Relaxed structures: YSc2InN4

One point defect at a time was put into YSc2InN4: N vacancy (next to 1 In, 3 Sc and 2 Y); N vacancy (next to 1 In, 4 Sc and 1 Y). The perfect cell has 32 atoms. Its lattice was held, and the atoms relaxed.

YSc2InN4 (C2/m), relaxed in r2SCAN:
{"group": "C2/m", "cell": {"a": 10.371, "b": 4.656, "c": 9.32, "beta": 116.71}, "sites": [["In", "4i", 0.2482, 0.5, 0.3706], ["N", "2a", 0, 0, 0], ["N", "2c", 0, 0, 0.5], ["N", "4i", 0.009, 0.5, 0.7533], ["N", "4i", 0.241, 0.5, 0.1128], ["N", "4i", 0.2413, 0.5, 0.6247], ["Sc", "2b", 0, 0.5, 0], ["Sc", "2d", 0, 0.5, 0.5], ["Sc", "4i", 0.2499, 0.5, 0.8784], ["Y", "4i", 0.0023, 0, 0.2519]]}

YSc2InN4 (C2/m), relaxed in PBEsol:
{"group": "C2/m", "cell": {"a": 10.317, "b": 4.625, "c": 9.264, "beta": 116.69}, "sites": [["In", "4i", 0.2478, 0.5, 0.3698], ["N", "2a", 0, 0, 0], ["N", "2c", 0, 0, 0.5], ["N", "4i", 0.0104, 0.5, 0.7537], ["N", "4i", 0.2411, 0.5, 0.112], ["N", "4i", 0.2414, 0.5, 0.6253], ["Sc", "2b", 0, 0.5, 0], ["Sc", "2d", 0, 0.5, 0.5], ["Sc", "4i", 0.25, 0, 0.1212], ["Y", "4i", 0.0025, 0, 0.2521]]}

YSc2InN4 (C2/m), relaxed in r2SCAN+D3(BJ):
{"group": "C2/m", "cell": {"a": 10.333, "b": 4.638, "c": 9.285, "beta": 116.7}, "sites": [["In", "4i", 0.2482, 0.5, 0.3705], ["N", "2a", 0, 0, 0], ["N", "2c", 0, 0, 0.5], ["N", "4i", 0.0091, 0.5, 0.7533], ["N", "4i", 0.241, 0.5, 0.1129], ["N", "4i", 0.2413, 0.5, 0.6247], ["Sc", "2b", 0, 0.5, 0], ["Sc", "2d", 0, 0.5, 0.5], ["Sc", "4i", 0.2499, 0.5, 0.8783], ["Y", "4i", 0.0022, 0, 0.2519]]}

A neutral N vacancy (next to 1 In, 3 Sc and 2 Y) in YSc2InN4 (C2/m), 32-atom cell, relaxed in r2SCAN:
31
Lattice="5.1853 2.3279 0.0019 -5.1853 6.9838 -0.0019 0.9933 -2.3279 8.326" pbc="T T T"
Sc 0.005 6.963 0.008
Sc -0.096 2.349 0.126
N 2.013 2.327 0.905
N -3.172 4.655 0.93
Sc 2.04 4.631 1.007
Sc -3.119 7.013 0.968
N -1.127 2.326 2.066
Y 4.169 2.333 2.123
Y -1.061 4.655 2.09
N -1.108 6.987 2.061
N 1.141 0.014 3.041
In 1.026 2.329 3.112
N 1.098 4.647 3.129
In 1.031 6.983 3.064
Sc -2.059 6.997 4.01
N -2.141 4.684 4.148
Sc -2.079 2.31 4.152
N 3.124 2.305 4.185
N -0.111 2.365 5.195
In -0.045 4.662 5.228
In 0.093 -0.01 5.32
N -0.182 6.949 5.253
Y 2.036 2.371 6.226
Y -3.146 4.604 6.208
N 2.111 4.653 6.268
Sc -1.086 2.323 7.328
Sc 4.24 0.006 7.391
N 4.099 2.299 7.415
N -1.062 4.679 7.363
N 6.158 0.027 8.305
N 0.97 2.304 8.314

A neutral N vacancy (next to 1 In, 3 Sc and 2 Y) in YSc2InN4 (C2/m), 32-atom cell, relaxed in PBEsol:
31
Lattice="5.1585 2.3127 0.0038 -5.1585 6.9381 -0.0038 0.9912 -2.3127 8.2775" pbc="T T T"
Sc 0.005 6.918 0.008
Sc -0.095 2.333 0.124
N 2.005 2.312 0.894
N -3.152 4.625 0.917
Sc 2.031 4.603 1.004
Sc -3.1 6.966 0.96
N -1.134 2.311 2.049
N -1.114 6.941 2.042
Y 4.15 2.317 2.111
Y -1.054 4.624 2.079
N 1.138 0.014 3.018
In 1.023 6.937 3.044
In 1.022 2.314 3.088
N 1.095 4.616 3.107
Sc -2.05 6.951 3.988
Sc -2.065 2.295 4.128
N -2.13 4.652 4.122
N 3.116 2.292 4.163
N -0.107 2.349 5.17
In -0.039 4.631 5.203
N -0.184 6.904 5.23
In 0.101 -0.009 5.294
Y 2.03 2.353 6.19
Y -3.127 4.575 6.17
N 2.114 4.622 6.236
Sc 4.217 0.006 7.349
Sc -1.076 2.306 7.285
N -1.059 4.649 7.325
N 4.078 2.286 7.379
N 6.128 0.026 8.258
N 0.967 2.291 8.265

A neutral N vacancy (next to 1 In, 3 Sc and 2 Y) in YSc2InN4 (C2/m), 32-atom cell, relaxed in r2SCAN+D3(BJ):
31
Lattice="5.1667 2.3191 0.0024 -5.1667 6.9573 -0.0024 0.9905 -2.3191 8.2948" pbc="T T T"
Sc 0.004 6.938 0.006
Sc -0.093 2.339 0.122
N 2.005 2.318 0.903
N -3.161 4.638 0.928
Sc 2.033 4.616 1.005
Sc -3.108 6.983 0.966
N -1.124 2.318 2.058
Y 4.152 2.324 2.114
Y -1.057 4.637 2.082
N -1.106 6.961 2.051
N 1.134 0.012 3.037
In 1.022 2.321 3.098
N 1.094 4.631 3.119
In 1.025 6.956 3.055
Sc -2.052 6.97 4
Sc -2.073 2.302 4.138
N -2.13 4.665 4.134
N 3.112 2.297 4.169
N -0.11 2.352 5.176
In -0.042 4.644 5.209
N -0.178 6.926 5.231
In 0.094 -0.008 5.297
Y 2.031 2.357 6.203
Y -3.133 4.592 6.185
N 2.103 4.635 6.244
Sc -1.08 2.313 7.297
N -1.056 4.661 7.334
Sc 4.222 0.006 7.36
N 4.088 2.292 7.384
N 6.138 0.026 8.275
N 0.968 2.296 8.282

A neutral N vacancy (next to 1 In, 4 Sc and 1 Y) in YSc2InN4 (C2/m), 32-atom cell, relaxed in r2SCAN:
31
Lattice="5.1853 2.3279 0.0019 -5.1853 6.9838 -0.0019 0.9933 -2.3279 8.326" pbc="T T T"
N 5.176 2.32 0.014
N -0.044 4.667 0.006
N 2.02 2.336 0.957
Sc 2.093 4.493 1.043
Sc -3.14 7.15 1.041
N -1.197 6.974 2.037
N -1.168 2.334 2.065
Y 4.181 2.319 2.121
Y -0.947 4.661 2.146
In 1.156 7 2.856
N 1.106 0.056 3.144
In 1.022 2.317 3.149
N 1.106 4.593 3.152
Sc 3.084 4.66 4.148
N 3.109 2.333 4.186
N -2.079 4.648 4.167
Sc -2.076 6.98 4.166
In 0.008 -0.041 5.217
N -0.125 2.332 5.231
In -0.008 4.693 5.232
N -0.127 6.978 5.215
Y -3.159 4.648 6.239
N 2.095 0 6.275
Y 2.07 2.337 6.262
N 2.114 4.656 6.324
Sc -1.006 2.32 7.158
Sc 4.106 0.007 7.283
N 4.122 2.351 7.429
N -1.063 4.637 7.413
Sc 0.95 0.007 8.309
Sc 0.853 4.647 8.304

A neutral N vacancy (next to 1 In, 4 Sc and 1 Y) in YSc2InN4 (C2/m), 32-atom cell, relaxed in PBEsol:
31
Lattice="5.1585 2.3127 0.0038 -5.1585 6.9381 -0.0038 0.9912 -2.3127 8.2775" pbc="T T T"
N -0.045 4.636 0.007
N -0.01 9.241 0.011
N 2.015 2.321 0.944
Sc 2.082 4.465 1.036
Sc -3.125 7.102 1.033
N -1.17 2.321 2.047
N -1.2 6.928 2.018
Y 4.16 2.304 2.111
Y -0.937 4.631 2.137
In 1.148 6.953 2.834
N 1.103 0.054 3.119
In 1.016 2.302 3.124
N 1.105 4.566 3.129
N -2.07 4.617 4.14
Sc 3.071 4.63 4.126
Sc -2.064 6.934 4.139
N 3.094 2.318 4.162
In 0.011 -0.039 5.192
N -0.122 2.317 5.207
In -0.004 4.661 5.208
N -0.122 6.931 5.181
N 2.099 0 6.244
Y 2.06 2.322 6.223
Y -3.142 4.618 6.199
N 2.12 4.626 6.296
Sc -1 2.306 7.121
Sc 4.085 0.007 7.243
N 4.1 2.334 7.392
N -1.06 4.605 7.375
Sc 0.95 0.007 8.261
Sc 0.849 4.619 8.256

A neutral N vacancy (next to 1 In, 4 Sc and 1 Y) in YSc2InN4 (C2/m), 32-atom cell, relaxed in r2SCAN+D3(BJ):
31
Lattice="5.1667 2.3191 0.0024 -5.1667 6.9573 -0.0024 0.9905 -2.3191 8.2948" pbc="T T T"
N -0.043 4.649 0.007
N -0.009 9.268 0.012
N 2.013 2.327 0.955
Sc 2.083 4.481 1.039
Sc -3.13 7.118 1.037
N -1.189 6.947 2.028
N -1.16 2.326 2.057
Y 4.164 2.311 2.112
Y -0.947 4.643 2.137
In 1.144 6.972 2.853
N 1.102 0.052 3.131
In 1.017 2.309 3.134
N 1.102 4.58 3.14
N -2.074 4.631 4.15
Sc 3.074 4.642 4.135
N 3.096 2.325 4.17
Sc -2.07 6.953 4.15
In 0.007 -0.04 5.199
N -0.123 2.324 5.21
In -0.008 4.674 5.214
N -0.122 6.951 5.187
Y 2.063 2.327 6.238
Y -3.146 4.631 6.215
N 2.089 0 6.251
N 2.109 4.639 6.301
Sc -1.002 2.312 7.136
Sc 4.093 0.006 7.257
N 4.109 2.341 7.399
N -1.057 4.619 7.382
Sc 0.95 0.007 8.279
Sc 0.856 4.631 8.274
